Relaxed structures: La3Pd3Ge

The outermost plane of La on both faces of a (010) film of La3Pd3Ge was replaced by Sc, Y or Lu. The film has 28 atoms in its cell. They relaxed, at the in-plane lattice that an earlier step gave it.

A (010) film of La3Pd3Ge, about 9 Å thick (on the ordered crystal's own axes), relaxed in PBEsol:
28
Lattice="18.7542 0 0 0 4.1315 0 0 0 19.4526" pbc="T T F"
Ge 11.531 0 6.25
La 9.323 2.066 6.338
Pd 13.997 0 6.539
Pd 6.425 2.066 6.614
La 16.137 2.066 6.56
La 3.296 0 6.944
Pd 0.726 2.066 6.853
Pd 10.061 0 8.413
La 12.834 2.066 8.48
La 6.903 0 8.606
Pd 15.728 0 8.616
Pd 4.665 2.066 8.636
La 18.72 0 8.749
Ge 2.207 2.066 8.941
Ge 11.584 0 10.512
La 9.342 2.066 10.703
Pd 14.042 0 10.816
Pd 6.351 2.066 10.837
La 16.281 2.066 10.846
La 3.457 0 10.973
Pd 0.683 2.066 11.039
La 12.673 2.066 12.509
Pd 10.103 0 12.6
Pd 15.802 0 12.838
La 6.76 0 12.893
Pd 4.62 2.066 12.914
La 18.701 0 13.115
Ge 2.154 2.066 13.202

A (010) film of La3Pd3Ge, about 9 Å thick (on the ordered crystal's own axes), relaxed in r2SCAN:
28
Lattice="18.7542 0 0 0 4.1315 0 0 0 19.4526" pbc="T T F"
Ge 11.536 0 6.191
La 9.334 2.066 6.217
Pd 14.029 0 6.404
La 16.173 2.066 6.42
Pd 6.38 2.066 6.524
Pd 0.707 2.066 6.796
La 3.265 0 6.903
Pd 10.054 0 8.379
La 12.847 2.066 8.423
La 6.912 0 8.559
Pd 15.71 0 8.562
Pd 4.686 2.066 8.633
La 18.707 0 8.734
Ge 2.216 2.066 8.937
Ge 11.593 0 10.515
La 9.33 2.066 10.719
Pd 14.063 0 10.819
Pd 6.333 2.066 10.89
La 16.289 2.066 10.894
La 3.47 0 11.029
Pd 0.677 2.066 11.074
La 12.642 2.066 12.55
Pd 10.084 0 12.657
Pd 15.757 0 12.929
La 6.796 0 13.032
Pd 4.652 2.066 13.049
La 18.711 0 13.236
Ge 2.159 2.066 13.262

A (010) film of La3Pd3Ge, about 9 Å thick (on the ordered crystal's own axes), with Sc for the outermost La, relaxed in PBEsol:
28
Lattice="18.7542 0 0 0 4.1315 0 0 0 19.953" pbc="T T F"
Ge 11.308 0 6.662
Pd 13.796 0 6.828
La 15.906 2.066 6.751
Pd 0.823 2.066 6.902
Pd 6.695 2.066 6.999
La 3.429 0 7.117
Sc 9.481 2.066 7.088
La 18.708 0 8.74
Pd 15.661 0 8.804
Pd 4.713 2.066 8.838
La 12.739 2.066 8.836
La 7.015 0 8.938
Pd 10.058 0 8.904
Ge 2.224 2.066 9.009
Ge 11.601 0 10.944
Pd 0.681 2.066 11.049
La 16.392 2.066 11.015
La 3.362 0 11.117
Pd 14.091 0 11.115
Pd 6.284 2.066 11.149
La 9.331 2.066 11.213
La 12.806 2.066 12.836
Sc 0.104 0 12.865
Pd 16.072 0 12.954
Pd 10.2 0 13.051
Pd 4.419 2.066 13.125
La 6.529 0 13.202
Ge 1.931 2.066 13.291

A (010) film of La3Pd3Ge, about 9 Å thick (on the ordered crystal's own axes), with Sc for the outermost La, relaxed in r2SCAN:
28
Lattice="18.7542 0 0 0 4.1315 0 0 0 19.953" pbc="T T F"
Ge 11.284 0 6.648
La 15.902 2.066 6.632
Pd 13.801 0 6.702
Pd 0.772 2.066 6.825
Pd 6.691 2.066 6.912
Sc 9.528 2.066 6.974
La 3.44 0 7.059
La 18.697 0 8.693
Pd 15.63 0 8.761
Pd 4.74 2.066 8.817
La 12.722 2.066 8.797
La 7.049 0 8.896
Pd 10.064 0 8.922
Ge 2.234 2.066 8.953
Ge 11.611 0 11
Pd 0.686 2.066 11.031
Pd 14.117 0 11.136
La 16.427 2.066 11.057
La 3.345 0 11.156
Pd 6.253 2.066 11.193
La 9.32 2.066 11.26
La 12.817 2.066 12.894
Sc 0.151 0 12.979
Pd 16.069 0 13.041
Pd 10.15 0 13.128
La 6.525 0 13.321
Ge 1.907 2.066 13.305
Pd 4.424 2.066 13.251

A (010) film of La3Pd3Ge, about 9 Å thick (on the ordered crystal's own axes), with Y for the outermost La, relaxed in PBEsol:
28
Lattice="18.7542 0 0 0 4.1315 0 0 0 19.953" pbc="T T F"
Ge 11.491 0 6.528
Pd 13.959 0 6.81
Y 9.43 2.066 6.782
La 16.087 2.066 6.806
Pd 6.503 2.066 6.882
Pd 0.707 2.066 7.067
La 3.297 0 7.168
Pd 10.075 0 8.719
La 6.937 0 8.816
Pd 4.663 2.066 8.847
La 12.814 2.066 8.764
Pd 15.697 0 8.879
La 18.696 0 8.96
Ge 2.198 2.066 9.142
Ge 11.576 0 10.811
La 9.318 2.066 10.993
Pd 14.04 0 11.106
Pd 6.32 2.066 11.074
La 16.314 2.066 11.137
La 3.437 0 11.189
Pd 0.698 2.066 11.234
La 12.674 2.066 12.786
Pd 10.084 0 12.886
La 6.71 0 13.147
Pd 15.88 0 13.071
Pd 4.582 2.066 13.143
Y 0.053 0 13.171
Ge 2.114 2.066 13.425

A (010) film of La3Pd3Ge, about 9 Å thick (on the ordered crystal's own axes), with Y for the outermost La, relaxed in r2SCAN:
28
Lattice="18.7542 0 0 0 4.1315 0 0 0 19.953" pbc="T T F"
Ge 11.488 0 6.472
Pd 13.979 0 6.686
Y 9.449 2.066 6.681
La 16.104 2.066 6.673
Pd 6.492 2.066 6.793
Pd 0.68 2.066 7.002
La 3.27 0 7.12
Pd 10.075 0 8.695
La 12.82 2.066 8.72
La 6.95 0 8.771
Pd 15.675 0 8.833
Pd 4.684 2.066 8.828
La 18.681 0 8.933
Ge 2.206 2.066 9.122
Ge 11.583 0 10.831
La 9.304 2.066 11.02
Pd 14.061 0 11.125
Pd 6.298 2.066 11.12
La 3.443 0 11.233
La 16.328 2.066 11.182
Pd 0.698 2.066 11.258
La 12.647 2.066 12.833
Pd 10.058 0 12.951
Pd 15.869 0 13.16
Y 0.072 0 13.272
La 6.727 0 13.28
Pd 4.602 2.066 13.267
Ge 2.111 2.066 13.481

A (010) film of La3Pd3Ge, about 9 Å thick (on the ordered crystal's own axes), with Lu for the outermost La, relaxed in PBEsol:
28
Lattice="18.7542 0 0 0 4.1315 0 0 0 19.953" pbc="T T F"
Ge 11.47 0 6.547
Pd 13.933 0 6.835
La 16.042 2.066 6.812
Pd 6.606 2.066 6.883
Lu 9.459 2.066 6.903
Pd 0.681 2.066 7.034
La 3.293 0 7.131
La 6.956 0 8.811
Pd 10.089 0 8.761
Pd 4.67 2.066 8.78
La 12.805 2.066 8.813
Pd 15.673 0 8.902
La 18.681 0 8.922
Ge 2.197 2.066 9.089
Ge 11.574 0 10.864
La 9.304 2.066 11.031
La 3.427 0 11.14
Pd 6.296 2.066 11.051
La 16.333 2.066 11.142
Pd 14.047 0 11.173
Pd 0.712 2.066 11.192
La 12.67 2.066 12.822
Pd 10.058 0 12.919
Lu 0.082 0 13.05
La 6.665 0 13.141
Pd 15.983 0 13.07
Pd 4.556 2.066 13.118
Ge 2.093 2.066 13.406

A (010) film of La3Pd3Ge, about 9 Å thick (on the ordered crystal's own axes), with Lu for the outermost La, relaxed in r2SCAN:
28
Lattice="18.7542 0 0 0 4.1315 0 0 0 19.953" pbc="T T F"
Ge 11.452 0 6.488
Pd 13.939 0 6.702
La 16.05 2.066 6.67
Pd 6.603 2.066 6.809
Lu 9.477 2.066 6.816
Pd 0.67 2.066 6.966
La 3.279 0 7.089
Pd 10.088 0 8.74
La 6.971 0 8.783
Pd 15.65 0 8.839
Pd 4.693 2.066 8.774
La 12.805 2.066 8.759
La 18.672 0 8.884
Ge 2.206 2.066 9.073
Ge 11.583 0 10.88
Pd 6.273 2.066 11.114
La 9.295 2.066 11.069
La 3.428 0 11.194
Pd 14.07 0 11.179
Pd 0.711 2.066 11.213
La 16.348 2.066 11.17
La 12.656 2.066 12.864
Pd 10.047 0 12.987
Lu 0.1 0 13.137
Pd 15.98 0 13.144
La 6.673 0 13.283
Pd 4.561 2.066 13.251
Ge 2.075 2.066 13.465
